Relaxed structures: Co2NiSi6

In Co2NiSi6, every Co atom was replaced by Ru, Pd, Ir or Pt. Each began in the structure of Co2NiSi6, and the atoms and the lattice relaxed within its symmetry.

Ru2NiSi6 (P-3m1), unstable to distortion according to a learned potential, relaxed in PBE (GPAW):
{"group": "P-3m1", "cell": {"a": 3.879, "c": 10.118}, "sites": [["Ni", "1a", 0, 0, 0], ["Ru", "2d", "1/3", "2/3", 0.6792], ["Si", "2c", 0, 0, 0.2334], ["Si", "2d", "1/3", "2/3", 0.4323], ["Si", "2d", "1/3", "2/3", 0.9212]]}

Pd2NiSi6 (P-3m1), held on the lattice of Co2NiSi6, relaxed in PBE (GPAW):
{"group": "P-3m1", "cell": {"a": 3.8, "c": 9.369}, "sites": [["Ni", "1a", 0, 0, 0], ["Pd", "2d", "1/3", "2/3", 0.6723], ["Si", "2c", 0, 0, 0.2351], ["Si", "2d", "1/3", "2/3", 0.4185], ["Si", "2d", "1/3", "2/3", 0.9285]]}
